Relaxed structures: TaCuGe

One point defect at a time was put into TaCuGe: Ta-on-Cu antisite; Ge vacancy; Ta vacancy. The perfect cell has 24 atoms. Its lattice was held, and the atoms relaxed.

TaCuGe (Pnma), relaxed in PBEsol:
{"group": "Pnma", "cell": {"a": 6.309, "b": 3.708, "c": 7.372}, "sites": [["Cu", "4c", 0.1624, 0.25, 0.5751], ["Ge", "4c", 0.2146, 0.75, 0.3797], ["Ta", "4c", 0.0149, 0.25, 0.165]]}

A neutral Ta-on-Cu antisite in TaCuGe (Pnma), 24-atom cell, relaxed in r2SCAN:
24
Lattice="-6.3534 3.7117 0 6.3534 3.7117 0 0 -3.7117 -7.4129" pbc="T T T"
Cu 4.143 0.928 -6.955
Ta -2.297 0.928 -6.918
Ge -4.805 0.928 -6.375
Ge 1.787 0.928 -6.445
Ta -0.198 -0.849 -6.224
Ta -0.198 2.705 -6.224
Ta -3.296 2.72 -4.958
Ta 3.058 2.848 -4.958
Ge 4.866 0.928 -4.698
Ge -1.38 0.928 -4.517
Cu 1.005 0.928 -4.205
Cu 0.882 4.64 -4.132
Cu -0.911 -0.997 -3.252
Cu -0.911 2.853 -3.252
Ge -4.905 2.799 -2.741
Ge 1.449 2.769 -2.741
Ta -3.06 0.928 -2.485
Ta 3.309 0.928 -2.417
Ta 0.159 0.928 -1.214
Ta 0.248 4.64 -1.242
Ge -1.703 2.731 -1.053
Ge 4.65 2.837 -1.053
Cu -4.123 2.802 -0.448
Cu 2.231 2.766 -0.448

A neutral Ta-on-Cu antisite in TaCuGe (Pnma), 24-atom cell, relaxed in PBEsol:
24
Lattice="-6.3094 3.7077 0 6.3094 3.7077 0 0 -3.7077 -7.3722" pbc="T T T"
Ta -2.277 0.927 -6.875
Cu 4.131 0.927 -6.92
Ge 1.783 0.927 -6.42
Ge -4.781 0.927 -6.346
Ta -0.196 -0.838 -6.177
Ta -0.196 2.692 -6.177
Ta -3.27 2.716 -4.938
Ta 3.039 2.846 -4.938
Ge 4.831 0.927 -4.673
Ge -1.373 0.927 -4.476
Cu 1.009 0.927 -4.184
Cu 0.878 4.635 -4.109
Cu -0.912 -1 -3.234
Cu -0.912 2.853 -3.234
Ge -4.87 2.795 -2.734
Ge 1.439 2.767 -2.734
Ta -3.046 0.927 -2.453
Ta 3.284 0.927 -2.402
Ta 0.157 0.927 -1.225
Ta 0.243 4.635 -1.245
Ge -1.689 2.731 -1.041
Ge 4.62 2.83 -1.041
Cu -4.1 2.805 -0.445
Cu 2.209 2.756 -0.445

A neutral Ge vacancy in TaCuGe (Pnma), 24-atom cell, relaxed in r2SCAN:
23
Lattice="-6.3534 3.7117 0 6.3534 3.7117 0 0 -3.7117 -7.4129" pbc="T T T"
Cu 4.125 0.928 -6.901
Cu -1.955 0.928 -6.588
Ge -4.425 0.928 -6.543
Ge 1.73 0.928 -6.37
Ta -0.095 -1.022 -6.221
Ta -0.095 2.877 -6.221
Ta -3.261 2.747 -4.899
Ta 3.092 2.82 -4.899
Ge 4.996 0.928 -4.588
Cu 1.036 4.64 -4.279
Cu 0.684 0.928 -4.217
Cu -1.031 -0.746 -3.285
Cu -1.031 2.602 -3.285
Ge -5.005 2.79 -2.822
Ge 1.349 2.777 -2.822
Ta -3.036 0.928 -2.585
Ta 3.314 0.928 -2.498
Ta 0.122 0.928 -1.184
Ta 0.105 4.64 -1.171
Ge -1.801 2.816 -0.933
Ge 4.553 2.751 -0.933
Cu -4.18 2.718 -0.556
Cu 2.173 2.849 -0.556

A neutral Ge vacancy in TaCuGe (Pnma), 24-atom cell, relaxed in PBEsol:
23
Lattice="-6.3094 3.7077 0 6.3094 3.7077 0 0 -3.7077 -7.3722" pbc="T T T"
Cu 4.108 0.927 -6.853
Ge -4.371 0.927 -6.533
Cu -1.901 0.927 -6.514
Ge 1.719 0.927 -6.345
Ta -0.083 -1.03 -6.174
Ta -0.083 2.884 -6.174
Ta -3.233 2.748 -4.886
Ta 3.077 2.813 -4.886
Ge 4.969 0.927 -4.543
Cu 1.053 4.635 -4.27
Cu 0.664 0.927 -4.203
Cu -1.04 -0.743 -3.258
Cu -1.04 2.597 -3.258
Ge -4.978 2.789 -2.823
Ge 1.332 2.772 -2.823
Ta -3.021 0.927 -2.562
Ta 3.279 0.927 -2.473
Ta 0.114 0.927 -1.191
Ta 0.098 4.635 -1.185
Ge 4.514 2.742 -0.907
Ge -1.795 2.819 -0.907
Cu -4.169 2.711 -0.562
Cu 2.14 2.85 -0.562

A neutral Ta vacancy in TaCuGe (Pnma), 24-atom cell, relaxed in r2SCAN:
23
Lattice="-6.3534 3.7117 0 6.3534 3.7117 0 0 -3.7117 -7.4129" pbc="T T T"
Cu 4.122 0.928 -6.952
Cu -2.167 0.928 -6.928
Ge 1.731 0.928 -6.462
Ge -4.551 0.928 -6.397
Ta -0.162 -0.936 -6.23
Ta -0.162 2.791 -6.23
Ta 3.019 2.698 -4.949
Ta -3.334 2.869 -4.949
Ge 4.977 0.928 -4.67
Ge -1.539 0.928 -4.587
Cu 0.985 4.64 -4.154
Cu 0.837 0.928 -4.148
Cu -0.905 -0.935 -3.226
Cu -0.905 2.791 -3.226
Ge -4.831 2.727 -2.742
Ge 1.522 2.84 -2.742
Ta 3.327 0.928 -2.534
Ta 0.196 0.928 -1.153
Ta 0.081 4.64 -1.187
Ge -1.796 2.737 -1.025
Ge 4.558 2.831 -1.025
Cu -4.137 2.806 -0.477
Cu 2.216 2.762 -0.477

A neutral Ta vacancy in TaCuGe (Pnma), 24-atom cell, relaxed in PBEsol:
23
Lattice="-6.3094 3.7077 0 6.3094 3.7077 0 0 -3.7077 -7.3722" pbc="T T T"
Cu -2.146 0.927 -6.889
Cu 4.096 0.927 -6.91
Ge -4.522 0.927 -6.37
Ge 1.708 0.927 -6.425
Ta -0.165 -0.936 -6.189
Ta -0.165 2.79 -6.189
Ta 3.003 2.699 -4.935
Ta -3.307 2.863 -4.935
Ge 4.938 0.927 -4.636
Ge -1.529 0.927 -4.546
Cu 0.847 0.927 -4.12
Cu 0.979 4.635 -4.138
Cu -0.892 -0.936 -3.211
Cu -0.892 2.79 -3.211
Ge -4.783 2.713 -2.728
Ge 1.527 2.849 -2.728
Ta 3.301 0.927 -2.505
Ta 0.198 0.927 -1.163
Ta 0.068 4.635 -1.193
Ge -1.791 2.726 -1.022
Ge 4.519 2.835 -1.022
Cu -4.12 2.798 -0.467
Cu 2.189 2.763 -0.467
